Relaxed structures from a DFT study of Mo on Mg's site in MgF2 (P42/mnm)

They can include metastable forms and reference structures, such as a clean host or a free molecule. Learned potentials proposed many of the starting structures, and made any amorphous part.

A periodic cell (F52Mg25Mo, charge +3, net moment 1 μB), relaxed in HSE06:
78
Lattice="9.2388 0 -3.0447 0 4.6194 -9.1341 4.6194 9.2388 0" pbc="T T T"
F 8.364 5.483 -10.734
F 10.198 8.262 -10.673
F 10.168 12.931 -10.671
Mg 6.79 7.052 -10.643
F 8.397 10.057 -10.622
Mg 11.408 11.426 -10.533
F 6.039 6.016 -9.165
F 10.624 5.993 -9.204
F 7.867 7.754 -9.166
F 7.813 12.476 -9.155
F 12.458 12.487 -9.194
Mg 4.651 4.62 -9.14
F 1.302 5.916 -9.139
F 3.2 7.827 -9.149
Mg 9.282 9.117 -9.102
Mg 4.599 9.287 -9.149
F 6.001 10.721 -9.146
F 10.617 10.578 -9.036
Mg 9.239 4.614 -8.927
F 0.88 3.748 -7.693
F 3.675 5.541 -7.662
F 5.522 8.357 -7.67
F 12.977 10.211 -7.674
F 5.522 3.708 -7.611
Mg 6.918 6.936 -7.596
F 10.17 8.27 -7.572
F 8.373 10.054 -7.618
F 3.688 10.201 -7.647
Mg 7.087 11.438 -7.628
Mg 11.535 11.559 -7.573
F 8.285 5.494 -7.541
Mg 2.468 7.043 -7.513
F 10.61 5.952 -6.16
Mg 4.664 9.287 -6.151
F 6.025 10.696 -6.154
F 3.189 3.251 -6.141
Mg 4.599 4.657 -6.114
F 5.997 6.043 -6.097
F 7.867 7.815 -6.082
Mg 9.264 9.201 -6.064
F 7.837 3.161 -6.024
Mg 9.199 4.571 -6.027
F 3.253 7.906 -6.017
F 10.673 10.607 -6.037
Mg 11.395 6.815 -4.665
Mg 2.328 2.298 -4.605
F 5.49 3.803 -4.56
F 3.693 5.587 -4.606
Mg 2.312 6.929 -4.567
Mg 6.945 6.921 -4.582
F 5.577 8.364 -4.637
F 8.341 10.149 -4.567
Mg 6.776 2.42 -4.55
F 0.886 3.646 -4.503
F 10.176 3.657 -4.531
F 8.341 5.501 -4.508
F 10.188 8.317 -4.516
F 12.982 10.108 -4.484
Mg 4.624 9.243 -3.25
F 3.247 3.28 -3.143
Mg 4.581 4.741 -3.076
F 1.405 1.37 -2.984
F 6.049 1.382 -3.023
F 7.862 3.136 -3.031
Mg 9.264 4.571 -3.029
F 10.663 6.03 -3.03
F 5.997 6.104 -3.012
F 7.824 7.841 -3.013
F 3.238 7.864 -2.975
F 12.562 7.942 -3.04
Mg 9.212 9.237 -3.038
Mg 2.456 2.432 -1.646
F 5.466 3.801 -1.556
F 3.695 0.927 -1.507
F 3.665 5.596 -1.505
Mg 7.072 6.806 -1.535
F 5.498 8.373 -1.443
Mo 4.62 9.237 -0.003

A periodic cell (F52Mg25Mo, charge +2, net moment 2 μB), relaxed in HSE06:
78
Lattice="9.2388 0 -3.0447 0 4.6194 -9.1341 4.6194 9.2388 0" pbc="T T T"
F 8.36 5.497 -10.698
Mg 6.832 7.018 -10.65
F 10.183 8.285 -10.667
F 10.157 12.934 -10.666
F 8.371 10.083 -10.635
Mg 11.463 11.469 -10.583
F 6.04 6.014 -9.16
F 10.631 6.006 -9.174
F 7.86 7.782 -9.159
F 12.452 12.482 -9.171
Mo 0.002 4.618 -9.128
Mg 4.64 4.621 -9.138
F 1.371 5.979 -9.138
F 3.211 7.834 -9.142
Mg 9.27 9.161 -9.113
Mg 4.606 9.271 -9.144
F 10.621 10.604 -9.084
F 5.997 10.704 -9.143
F 7.807 12.481 -9.149
Mg 9.262 4.594 -8.981
F 5.531 8.346 -7.655
F 12.957 10.194 -7.672
F 0.904 3.72 -7.595
F 5.519 3.71 -7.615
F 3.698 5.537 -7.639
F 8.313 5.508 -7.574
Mg 6.927 6.93 -7.603
F 10.163 8.295 -7.588
F 8.351 10.096 -7.623
F 3.698 10.176 -7.633
Mg 7.021 11.486 -7.613
Mg 11.532 11.562 -7.598
Mg 2.413 6.997 -7.55
F 3.209 3.234 -6.11
F 7.832 3.194 -6.061
Mg 4.612 4.639 -6.101
F 6.011 6.03 -6.093
F 10.619 5.983 -6.129
F 7.852 7.827 -6.085
Mg 9.251 9.218 -6.078
Mg 4.651 9.262 -6.135
F 10.654 10.623 -6.068
F 6.031 10.664 -6.117
Mg 9.212 4.596 -6.044
F 3.244 7.875 -6.049
Mg 2.331 2.296 -4.58
Mg 6.842 2.371 -4.566
F 5.512 3.761 -4.555
F 3.7 5.563 -4.59
Mg 2.312 6.929 -4.567
Mg 6.937 6.927 -4.575
Mg 11.45 6.861 -4.628
F 5.55 8.349 -4.605
F 8.344 10.148 -4.563
F 12.96 10.137 -4.584
F 0.905 3.663 -4.507
F 10.165 3.681 -4.546
F 8.332 5.511 -4.523
F 10.165 8.32 -4.54
Mg 4.601 9.263 -3.199
F 3.241 3.253 -3.095
Mg 4.593 4.696 -3.065
F 1.411 1.375 -3.007
F 6.055 1.377 -3.03
F 7.866 3.153 -3.036
Mg 9.257 4.587 -3.034
F 10.652 6.024 -3.036
F 6.003 6.075 -3.019
F 7.822 7.844 -3.018
F 3.232 7.852 -3.004
F 12.491 7.879 -3.04
Mg 9.223 9.237 -3.04
Mg 2.401 2.389 -1.595
F 3.705 0.923 -1.512
F 5.492 3.775 -1.543
F 3.68 5.572 -1.511
Mg 7.032 6.839 -1.528
F 5.502 8.361 -1.481

A periodic cell (F52Mg25Mo, charge +1, net moment 3 μB), relaxed in HSE06:
78
Lattice="9.2388 0 -3.0447 0 4.6194 -9.1341 4.6194 9.2388 0" pbc="T T T"
F 10.171 8.314 -10.655
F 10.149 12.939 -10.653
F 8.33 5.533 -10.596
Mg 6.885 6.974 -10.644
F 8.348 10.114 -10.642
Mg 11.497 11.501 -10.618
Mg 4.632 4.627 -9.134
F 6.025 6.028 -9.137
F 10.645 6.018 -9.15
F 1.449 6.052 -9.136
F 7.847 7.822 -9.137
F 3.238 7.854 -9.137
Mg 9.259 9.2 -9.121
Mg 4.625 9.266 -9.142
F 10.632 10.621 -9.107
F 6.009 10.692 -9.137
F 7.816 12.483 -9.139
F 12.457 12.468 -9.148
Mg 9.245 4.62 -9.027
F 0.922 3.708 -7.552
F 5.526 3.711 -7.614
F 3.712 5.54 -7.62
F 8.322 5.525 -7.574
Mg 6.929 6.937 -7.603
Mg 2.377 6.979 -7.579
F 10.162 8.313 -7.599
F 5.541 8.351 -7.634
F 8.349 10.124 -7.616
F 3.709 10.166 -7.622
F 12.961 10.172 -7.647
Mg 6.993 11.513 -7.606
Mg 11.544 11.557 -7.607
F 3.226 3.226 -6.096
F 7.836 3.211 -6.077
Mg 4.621 4.634 -6.095
Mg 9.232 4.606 -6.058
F 6.021 6.028 -6.091
F 10.633 6.001 -6.11
F 7.853 7.835 -6.086
F 3.241 7.862 -6.067
Mg 9.253 9.229 -6.082
Mg 4.642 9.257 -6.119
F 10.648 10.637 -6.082
F 6.038 10.652 -6.1
Mg 2.33 2.306 -4.57
Mg 6.881 2.35 -4.571
F 5.524 3.739 -4.561
F 10.165 3.698 -4.555
F 3.712 5.549 -4.578
Mg 2.318 6.931 -4.566
Mg 6.945 6.926 -4.575
Mg 11.497 6.885 -4.599
F 5.552 8.338 -4.603
F 10.162 8.323 -4.557
F 8.348 10.152 -4.564
F 12.951 10.156 -4.626
F 0.913 3.691 -4.53
F 8.333 5.512 -4.543
F 3.242 3.241 -3.07
Mg 4.615 4.664 -3.056
Mg 4.629 9.243 -3.149
F 1.417 1.396 -3.03
F 6.058 1.38 -3.038
F 7.865 3.171 -3.04
Mg 9.248 4.597 -3.035
F 6.027 6.041 -3.04
F 10.636 6.009 -3.04
F 3.228 7.845 -3.028
F 7.849 7.835 -3.04
F 12.425 7.811 -3.041
Mg 9.242 9.236 -3.043
Mg 2.376 2.361 -1.559
F 5.545 8.329 -1.581
F 3.726 0.924 -1.524
F 5.526 3.749 -1.536
F 3.703 5.549 -1.522
Mg 6.989 6.889 -1.533
Mo 0.01 0.003 -0.007

A periodic cell (F52Mg25Mo, net moment 2 μB), relaxed in HSE06:
78
Lattice="9.2388 0 -3.0447 0 4.6194 -9.1341 4.6194 9.2388 0" pbc="T T T"
Mg 6.908 6.941 -10.648
F 10.154 8.324 -10.647
F 8.337 10.133 -10.649
Mg 11.51 11.513 -10.629
F 10.144 12.943 -10.648
F 8.286 5.567 -10.487
Mo 0.003 4.62 -9.131
Mg 4.615 4.627 -9.133
Mg 9.238 4.618 -9.068
F 5.988 6.043 -9.122
F 10.651 6.03 -9.128
F 1.479 6.089 -9.136
F 3.242 7.863 -9.136
F 7.817 7.856 -9.123
Mg 9.234 9.22 -9.125
Mg 4.63 9.259 -9.14
F 10.624 10.623 -9.117
F 6.026 10.652 -9.137
F 12.442 12.449 -9.128
F 7.841 12.461 -9.136
F 5.524 3.716 -7.619
F 3.71 5.534 -7.604
F 8.323 5.533 -7.578
Mg 6.923 6.932 -7.608
Mg 2.349 6.964 -7.588
F 5.53 8.34 -7.619
F 10.147 8.322 -7.605
F 8.332 10.138 -7.613
F 3.708 10.153 -7.615
F 12.951 10.159 -7.646
Mg 6.954 11.539 -7.608
Mg 11.539 11.55 -7.606
F 0.953 3.67 -7.441
F 3.252 3.203 -6.08
F 7.813 3.238 -6.094
Mg 4.625 4.62 -6.091
Mg 9.228 4.607 -6.072
F 6.02 6.021 -6.089
F 10.631 6.002 -6.102
F 7.843 7.836 -6.089
F 3.232 7.855 -6.076
Mg 9.238 9.237 -6.087
Mg 4.635 9.25 -6.107
F 6.05 10.619 -6.084
F 10.611 10.655 -6.098
F 12.91 10.187 -4.737
Mg 2.323 2.307 -4.572
Mg 6.909 2.318 -4.57
F 5.531 3.72 -4.565
F 10.155 3.704 -4.564
F 3.716 5.536 -4.573
F 8.333 5.518 -4.559
Mg 2.312 6.929 -4.567
Mg 6.94 6.925 -4.571
Mg 11.514 6.893 -4.59
F 5.54 8.324 -4.601
F 10.153 8.323 -4.574
F 8.338 10.141 -4.559
F 0.912 3.699 -4.532
F 1.421 1.408 -3.05
F 3.239 3.234 -3.062
Mg 4.629 4.638 -3.053
F 6.046 6.002 -3.055
F 7.874 7.815 -3.056
Mg 4.625 9.239 -3.111
F 6.022 1.396 -3.042
F 7.837 3.206 -3.041
Mg 9.232 4.599 -3.038
F 10.621 5.995 -3.042
F 3.212 7.827 -3.05
F 12.384 7.769 -3.043
Mg 9.248 9.23 -3.045
F 5.576 8.291 -1.691
F 3.719 0.914 -1.531
Mg 2.353 2.344 -1.549
F 5.526 3.725 -1.53
F 3.709 5.534 -1.531
Mg 6.955 6.916 -1.53

A periodic cell (F52Mg25Mo, charge -1, net moment 1 μB), relaxed in HSE06:
78
Lattice="9.2388 0 -3.0447 0 4.6194 -9.1341 4.6194 9.2388 0" pbc="T T T"
Mg 6.898 6.92 -10.652
F 8.341 10.138 -10.65
F 10.136 8.316 -10.641
Mg 11.504 11.506 -10.604
F 10.123 12.937 -10.621
F 8.135 5.5 -10.394
F 1.558 6.144 -9.203
F 6.059 10.61 -9.152
Mo 0.002 4.618 -9.133
Mg 4.59 4.636 -9.13
Mg 9.221 4.61 -9.104
F 10.64 6.027 -9.112
F 5.931 6.075 -9.095
F 3.258 7.889 -9.139
F 7.804 7.859 -9.123
Mg 9.219 9.218 -9.129
Mg 4.631 9.267 -9.13
F 10.613 10.606 -9.097
F 7.87 12.433 -9.117
F 12.418 12.423 -9.082
F 5.517 3.72 -7.619
F 3.699 5.525 -7.588
F 8.329 5.552 -7.577
Mg 2.304 6.927 -7.619
Mg 6.92 6.93 -7.612
F 5.538 8.342 -7.607
F 10.141 8.322 -7.605
F 3.707 10.136 -7.59
F 8.328 10.132 -7.608
F 12.944 10.143 -7.644
Mg 6.925 11.532 -7.614
Mg 11.536 11.542 -7.588
F 5.511 12.774 -7.346
F 3.262 3.194 -6.087
F 7.784 3.291 -6.111
Mg 4.627 4.617 -6.092
Mg 9.237 4.624 -6.086
F 6.019 6.023 -6.088
F 10.646 6.022 -6.084
F 3.217 7.836 -6.094
F 7.844 7.834 -6.091
Mg 4.626 9.233 -6.092
Mg 9.235 9.24 -6.086
F 6.079 10.566 -6.067
F 10.602 10.663 -6.091
F 8.352 1.083 -4.832
Mg 2.327 2.315 -4.591
Mg 6.938 2.326 -4.564
F 5.535 3.726 -4.57
F 10.156 3.721 -4.588
F 3.722 5.536 -4.573
F 8.325 5.515 -4.571
Mg 2.312 6.929 -4.567
Mg 6.943 6.928 -4.566
Mg 11.559 6.93 -4.559
F 5.533 8.306 -4.601
F 10.164 8.332 -4.59
F 8.346 10.138 -4.56
F 0.919 3.715 -4.534
F 1.445 1.435 -3.097
F 5.993 1.424 -3.062
F 3.25 3.251 -3.081
F 6.058 5.998 -3.055
F 3.223 7.831 -3.066
F 7.932 7.782 -3.083
Mg 4.642 9.248 -3.074
F 7.804 3.248 -3.026
Mg 4.644 4.64 -3.049
Mg 9.232 4.591 -3.048
F 10.605 5.968 -3.04
F 12.304 7.714 -2.975
Mg 9.273 9.221 -3.048
F 5.728 8.358 -1.784
F 3.74 0.921 -1.557
Mg 2.359 2.351 -1.574
F 5.521 3.719 -1.528
F 3.727 5.541 -1.537
Mg 6.965 6.938 -1.526

A periodic cell (F52Mg25Mo, charge -2, net moment 4 μB), relaxed in HSE06:
78
Lattice="9.2388 0 -3.0447 0 4.6194 -9.1341 4.6194 9.2388 0" pbc="T T T"
Mg 6.956 6.782 -10.716
F 8.348 10.105 -10.678
Mg 11.572 11.519 -10.734
F 10.159 8.29 -10.649
F 9.872 12.61 -10.563
F 8.663 5.921 -10.336
F 1.505 6.008 -9.189
Mg 9.249 9.203 -9.152
Mg 4.606 4.558 -9.147
Mg 9.307 4.622 -9.116
F 6.029 5.964 -9.117
F 3.253 7.823 -9.137
F 7.768 7.926 -9.108
Mg 4.632 9.235 -9.148
F 6.069 10.596 -9.14
F 10.694 10.553 -9.136
F 7.789 12.447 -9.096
F 12.442 12.495 -9.126
Mg 6.958 6.919 -7.652
F 12.995 10.15 -7.666
Mg 11.566 11.534 -7.667
F 5.516 3.683 -7.629
F 3.736 5.512 -7.633
F 8.396 5.555 -7.584
Mg 2.259 6.84 -7.636
F 5.546 8.302 -7.621
F 10.156 8.285 -7.628
F 3.717 10.057 -7.579
F 8.367 10.136 -7.628
Mg 6.951 11.509 -7.59
F 1.087 3.668 -7.36
F 7.809 3.304 -6.197
F 10.616 10.657 -6.164
Mg 9.284 4.609 -6.098
Mg 4.62 4.651 -6.124
F 6.03 6.05 -6.131
F 10.684 5.996 -6.084
F 3.245 7.794 -6.111
F 7.859 7.812 -6.115
Mg 4.638 9.185 -6.105
Mg 9.255 9.216 -6.105
F 6.077 10.553 -6.08
F 3.33 3.148 -6.047
F 1.568 5.936 -5.999
F 8.34 1.135 -4.881
Mg 6.912 2.393 -4.67
F 5.647 3.878 -4.682
Mg 2.362 2.254 -4.574
F 10.154 3.653 -4.607
F 8.339 5.486 -4.581
Mg 2.365 6.91 -4.556
Mg 6.966 6.912 -4.578
F 5.548 8.289 -4.586
F 10.147 8.292 -4.624
F 8.308 10.043 -4.601
F 0.944 3.655 -4.532
F 3.768 5.508 -4.546
Mg 11.631 6.878 -4.534
F 5.651 1.82 -3.316
F 1.486 1.337 -3.073
F 3.247 3.186 -3.068
F 7.829 3.179 -3.082
Mg 4.712 4.521 -3.065
Mg 9.243 4.53 -3.058
F 10.62 5.883 -3.086
F 3.261 7.842 -3.13
F 7.859 7.837 -3.081
Mo 13.227 8.736 -3.132
Mg 4.656 9.242 -3.075
F 6.078 5.983 -3.048
Mg 9.436 9.231 -3.03
F 6.845 0.225 -2.26
F 3.745 5.404 -1.608
F 5.551 8.253 -1.593
F 3.813 0.89 -1.547
Mg 2.351 2.257 -1.525
F 5.591 3.673 -1.493
Mg 6.991 6.919 -1.531

A periodic cell (F52Mg25Mo, charge +4), relaxed in HSE06:
78
Lattice="9.2388 0 -3.0447 0 4.6194 -9.1341 4.6194 9.2388 0" pbc="T T T"
F 8.703 5.157 -11.011
Mg 6.825 7.134 -10.677
F 10.204 8.281 -10.698
F 8.374 10.092 -10.568
F 10.058 12.91 -10.61
Mg 11.396 11.468 -10.524
F 10.591 6.013 -9.176
F 6.112 6.081 -9.2
F 7.952 7.732 -9.202
F 12.406 12.538 -9.183
Mg 4.726 4.776 -9.136
F 1.478 5.647 -9.142
F 3.152 7.745 -9.138
Mg 9.348 9.102 -9.111
Mg 4.408 9.218 -9.149
F 5.593 11.277 -9.149
F 7.229 12.773 -9.136
Mo 5.123 13.308 -9.143
F 10.609 10.597 -9.037
Mg 9.181 4.668 -8.915
F 5.438 3.687 -7.655
F 5.569 8.476 -7.748
F 8.365 10.083 -7.689
F 12.949 10.227 -7.71
F 3.691 5.541 -7.645
Mg 6.955 7.008 -7.623
F 10.185 8.294 -7.558
F 3.65 10.181 -7.623
Mg 11.525 11.581 -7.574
F 8.255 5.517 -7.508
Mg 2.401 6.988 -7.5
F 0.989 3.624 -7.381
Mg 7.128 11.429 -7.443
F 10.595 5.968 -6.157
F 5.987 6.091 -6.162
F 3.245 3.246 -6.059
Mg 4.626 4.68 -6.094
F 7.86 7.882 -6.109
Mg 9.294 9.22 -6.055
Mg 4.646 9.261 -6.147
F 6.049 10.642 -6.091
F 7.855 3.138 -6.011
Mg 9.201 4.576 -6.022
F 3.246 7.879 -6.046
F 10.712 10.604 -6.021
Mg 11.385 6.841 -4.667
Mg 6.938 6.945 -4.651
F 5.508 3.805 -4.557
F 3.692 5.582 -4.601
Mg 2.315 6.928 -4.556
F 5.539 8.356 -4.626
F 8.362 10.18 -4.573
Mg 2.316 2.311 -4.539
Mg 6.798 2.42 -4.526
F 0.873 3.667 -4.515
F 10.172 3.665 -4.525
F 8.34 5.526 -4.512
F 10.214 8.355 -4.503
F 13.303 9.774 -4.22
Mg 4.557 9.284 -3.261
F 3.258 3.254 -3.079
Mg 4.566 4.723 -3.082
F 6.017 6.058 -3.086
F 7.873 7.853 -3.094
F 1.371 1.378 -2.996
F 6.069 1.416 -2.987
F 7.874 3.176 -3.043
Mg 9.275 4.59 -3.04
F 10.657 6.066 -3.018
F 12.751 7.78 -3.033
F 3.221 7.869 -2.983
Mg 9.243 9.276 -3.049
F 5.619 8.262 -1.76
Mg 7.107 6.8 -1.724
Mg 2.383 2.381 -1.632
F 3.707 0.931 -1.512
F 5.527 3.931 -1.482
F 3.621 5.565 -1.524

A periodic cell (F52Mg25Mo, charge +4), relaxed in DD-RSH-CAM:
78
Lattice="9.2388 0 -3.0447 0 4.6194 -9.1341 4.6194 9.2388 0" pbc="T T T"
F 8.777 5.075 -11.025
Mg 6.789 7.198 -10.682
F 10.184 8.282 -10.686
F 8.398 10.111 -10.592
F 10.088 12.946 -10.609
Mg 11.402 11.474 -10.517
F 10.602 6.002 -9.167
F 6.118 6.129 -9.211
F 7.899 7.812 -9.205
F 5.531 11.305 -9.153
F 12.424 12.504 -9.162
Mg 4.768 4.814 -9.135
F 1.499 5.556 -9.142
F 3.096 7.721 -9.135
Mg 9.34 9.129 -9.111
Mg 4.345 9.181 -9.138
F 7.175 12.72 -9.129
Mo 5.163 13.233 -9.138
F 10.613 10.616 -9.038
Mg 9.212 4.628 -8.919
F 5.449 3.723 -7.658
F 5.516 8.462 -7.739
F 8.381 10.101 -7.671
F 12.951 10.195 -7.672
F 3.704 5.547 -7.649
Mg 11.54 6.936 -7.6
Mg 6.965 7.016 -7.634
F 10.177 8.311 -7.569
F 3.634 10.16 -7.614
Mg 11.528 11.575 -7.567
F 8.289 5.526 -7.55
Mg 2.381 6.975 -7.487
F 1.02 3.581 -7.385
Mg 7.15 11.425 -7.378
F 6.014 6.09 -6.175
Mg 4.621 4.705 -6.098
F 10.596 5.989 -6.147
F 7.863 7.881 -6.126
Mg 9.304 9.221 -6.053
Mg 4.629 9.258 -6.138
F 6.062 10.631 -6.064
F 3.253 3.242 -6.026
F 7.82 3.177 -6.016
Mg 9.201 4.589 -6.033
F 3.225 7.869 -6.05
F 10.689 10.647 -6.016
Mg 11.386 6.849 -4.663
Mg 6.951 6.944 -4.679
F 5.469 3.843 -4.555
F 3.684 5.595 -4.601
F 5.536 8.343 -4.64
F 8.371 10.171 -4.572
Mg 2.323 2.304 -4.516
Mg 6.755 2.485 -4.535
F 0.878 3.666 -4.499
F 10.158 3.66 -4.536
F 8.362 5.525 -4.522
F 10.217 8.367 -4.512
F 13.38 9.681 -4.2
Mg 4.589 9.241 -3.255
F 3.237 3.248 -3.063
Mg 4.535 4.741 -3.08
F 6.035 6.051 -3.11
F 7.896 7.851 -3.133
Mg 9.262 9.29 -3.053
F 1.386 1.362 -3.001
F 6.048 1.479 -2.997
F 7.829 3.227 -3.044
Mg 9.287 4.586 -3.049
F 10.668 6.081 -3.013
F 3.222 7.85 -2.991
F 12.773 7.775 -3.026
Mg 7.14 6.8 -1.795
F 5.662 8.221 -1.754
Mg 2.368 2.359 -1.634
F 3.722 0.923 -1.508
F 5.463 3.94 -1.478
F 3.597 5.553 -1.516

A periodic cell (F52Mg25Mo, charge +3, net moment 1 μB), relaxed in DD-RSH-CAM:
78
Lattice="9.2388 0 -3.0447 0 4.6194 -9.1341 4.6194 9.2388 0" pbc="T T T"
F 8.377 5.473 -10.752
F 10.197 8.266 -10.671
F 10.164 12.937 -10.666
Mg 6.773 7.07 -10.641
F 8.418 10.052 -10.626
Mg 11.405 11.425 -10.52
F 6.034 6.032 -9.167
F 10.627 5.997 -9.197
F 3.181 7.812 -9.151
F 7.847 7.765 -9.166
F 7.815 12.454 -9.154
F 12.454 12.482 -9.184
Mo 0.006 4.623 -9.128
Mg 4.648 4.624 -9.139
F 1.288 5.9 -9.138
Mg 9.285 9.115 -9.099
Mg 4.593 9.287 -9.147
F 6.023 10.712 -9.148
F 10.622 10.586 -9.034
Mg 9.238 4.614 -8.916
F 0.868 3.756 -7.713
F 3.681 5.542 -7.657
F 5.503 8.362 -7.667
F 12.975 10.202 -7.673
F 5.516 3.722 -7.613
Mg 6.915 6.938 -7.595
F 10.169 8.273 -7.576
F 8.388 10.045 -7.616
F 3.689 10.194 -7.645
Mg 7.102 11.417 -7.626
Mg 11.527 11.558 -7.567
F 8.296 5.495 -7.544
Mg 2.466 7.042 -7.508
F 10.615 5.962 -6.157
F 6.039 10.688 -6.155
F 3.194 3.234 -6.146
Mg 4.598 4.662 -6.114
F 6.007 6.045 -6.096
F 7.857 7.812 -6.082
Mg 9.265 9.195 -6.064
Mg 4.661 9.285 -6.149
F 7.824 3.168 -6.024
Mg 9.201 4.572 -6.03
F 3.247 7.895 -6.022
F 10.67 10.622 -6.031
Mg 11.394 6.812 -4.672
Mg 2.335 2.299 -4.611
Mg 6.763 2.44 -4.552
F 5.475 3.811 -4.562
F 3.694 5.585 -4.602
Mg 2.312 6.929 -4.566
Mg 6.948 6.919 -4.583
F 5.567 8.362 -4.636
F 8.347 10.136 -4.566
F 0.887 3.655 -4.506
F 10.173 3.664 -4.534
F 8.36 5.495 -4.511
F 10.183 8.315 -4.521
F 12.998 10.098 -4.464
Mg 4.626 9.245 -3.266
F 3.24 3.271 -3.143
Mg 4.577 4.742 -3.079
F 1.409 1.376 -2.994
F 6.049 1.403 -3.024
F 7.839 3.146 -3.03
Mg 9.27 4.57 -3.031
F 10.682 6.046 -3.027
F 6.015 6.093 -3.011
F 7.828 7.826 -3.011
F 3.236 7.861 -2.979
F 12.576 7.958 -3.042
Mg 9.214 9.233 -3.039
Mg 2.456 2.432 -1.657
F 5.444 3.807 -1.553
F 3.699 0.921 -1.512
F 3.666 5.593 -1.507
Mg 7.089 6.789 -1.537
F 5.483 8.388 -1.426

A periodic cell (F52Mg25Mo, charge +2, net moment 2 μB), relaxed in DD-RSH-CAM:
78
Lattice="9.2388 0 -3.0447 0 4.6194 -9.1341 4.6194 9.2388 0" pbc="T T T"
F 8.373 5.486 -10.718
F 10.18 8.291 -10.664
F 10.152 12.942 -10.661
Mg 6.819 7.031 -10.65
F 8.386 10.079 -10.638
Mg 11.466 11.474 -10.579
F 6.038 6.03 -9.161
F 10.637 6.01 -9.168
F 7.844 7.789 -9.159
F 12.45 12.472 -9.161
Mo 0.005 4.617 -9.129
Mg 4.638 4.626 -9.138
F 1.358 5.967 -9.14
F 3.196 7.822 -9.145
Mg 9.272 9.162 -9.113
Mg 4.599 9.271 -9.142
F 10.63 10.615 -9.086
F 6.018 10.693 -9.144
F 7.814 12.46 -9.147
Mg 9.263 4.591 -8.982
F 5.516 8.352 -7.652
F 12.959 10.181 -7.666
F 0.894 3.728 -7.609
F 5.516 3.722 -7.615
F 3.702 5.536 -7.636
F 8.326 5.503 -7.578
Mg 6.925 6.931 -7.603
Mg 2.408 6.993 -7.552
F 10.159 8.299 -7.592
F 8.364 10.089 -7.62
F 3.7 10.169 -7.631
Mg 7.03 11.472 -7.613
Mg 11.529 11.561 -7.592
F 3.209 3.22 -6.114
F 7.822 3.195 -6.059
Mg 4.61 4.644 -6.102
F 6.019 6.036 -6.093
F 10.628 5.994 -6.123
F 7.844 7.821 -6.085
F 3.235 7.863 -6.056
Mg 9.253 9.214 -6.077
Mg 4.647 9.261 -6.133
F 10.654 10.637 -6.064
F 6.041 10.661 -6.119
Mg 9.215 4.596 -6.045
Mg 2.334 2.296 -4.586
Mg 6.833 2.385 -4.566
F 5.499 3.768 -4.558
F 3.704 5.559 -4.587
Mg 2.312 6.929 -4.567
Mg 6.938 6.926 -4.575
Mg 11.454 6.863 -4.627
F 5.537 8.355 -4.601
F 8.347 10.135 -4.563
F 12.972 10.128 -4.566
F 0.904 3.676 -4.512
F 10.162 3.689 -4.547
F 8.347 5.505 -4.527
F 10.161 8.322 -4.542
Mg 4.6 9.265 -3.197
F 3.233 3.243 -3.093
Mg 4.591 4.696 -3.066
F 1.413 1.385 -3.017
F 6.05 1.398 -3.031
F 7.845 3.164 -3.034
Mg 9.264 4.587 -3.036
F 10.667 6.036 -3.033
F 6.019 6.069 -3.019
F 3.225 7.848 -3.01
F 7.824 7.828 -3.017
F 12.504 7.891 -3.04
Mg 9.225 9.232 -3.04
Mg 2.398 2.385 -1.599
F 3.71 0.916 -1.517
F 5.476 3.78 -1.54
F 3.683 5.567 -1.514
Mg 7.042 6.828 -1.528
F 5.488 8.374 -1.46

A periodic cell (F52Mg25Mo, charge +1, net moment 3 μB), relaxed in DD-RSH-CAM:
78
Lattice="9.2388 0 -3.0447 0 4.6194 -9.1341 4.6194 9.2388 0" pbc="T T T"
F 10.166 8.32 -10.655
F 10.144 12.946 -10.653
F 8.337 5.527 -10.599
Mg 6.882 6.979 -10.642
F 8.357 10.11 -10.644
Mg 11.499 11.502 -10.618
Mg 4.632 4.628 -9.134
F 6.03 6.036 -9.137
F 10.651 6.023 -9.148
F 1.448 6.053 -9.136
F 3.23 7.846 -9.138
F 7.839 7.82 -9.136
Mg 9.259 9.201 -9.121
Mg 4.623 9.264 -9.141
F 10.639 10.629 -9.11
F 6.018 10.693 -9.137
F 7.812 12.472 -9.139
F 12.452 12.461 -9.146
Mg 9.245 4.62 -9.024
F 0.916 3.715 -7.555
F 5.52 3.719 -7.614
F 3.717 5.536 -7.621
F 8.331 5.52 -7.575
Mg 6.929 6.938 -7.602
Mg 2.375 6.978 -7.579
F 10.156 8.32 -7.601
F 5.533 8.357 -7.633
F 8.357 10.119 -7.615
F 3.714 10.159 -7.622
F 12.966 10.164 -7.646
Mg 6.996 11.507 -7.604
Mg 11.543 11.556 -7.607
F 3.222 3.218 -6.097
F 7.828 3.209 -6.078
Mg 4.62 4.636 -6.095
Mg 9.233 4.607 -6.059
F 6.027 6.034 -6.091
F 10.64 6.009 -6.106
F 7.847 7.829 -6.086
F 3.234 7.854 -6.071
Mg 9.254 9.227 -6.082
Mg 4.641 9.256 -6.118
F 10.651 10.646 -6.081
F 6.046 10.655 -6.099
Mg 2.331 2.307 -4.571
Mg 6.878 2.356 -4.574
F 5.517 3.744 -4.562
F 10.16 3.704 -4.555
F 3.717 5.543 -4.576
Mg 2.318 6.931 -4.566
Mg 6.944 6.926 -4.575
Mg 11.5 6.886 -4.598
F 5.543 8.344 -4.602
F 10.157 8.328 -4.556
F 8.354 10.144 -4.563
F 12.957 10.149 -4.623
F 0.908 3.699 -4.531
F 8.341 5.506 -4.544
Mg 4.629 9.243 -3.151
F 3.235 3.234 -3.067
Mg 4.615 4.662 -3.056
F 1.422 1.402 -3.032
F 6.062 1.391 -3.038
F 7.856 3.17 -3.04
Mg 9.251 4.599 -3.036
F 6.035 6.043 -3.041
F 10.644 6.017 -3.04
F 3.223 7.84 -3.03
F 7.845 7.826 -3.04
F 12.426 7.81 -3.04
Mg 9.242 9.235 -3.043
Mg 2.374 2.36 -1.559
F 5.538 8.335 -1.579
F 3.73 0.917 -1.524
F 5.517 3.753 -1.533
F 3.708 5.543 -1.522
Mg 6.992 6.885 -1.535
Mo 0.011 0.003 -0.009
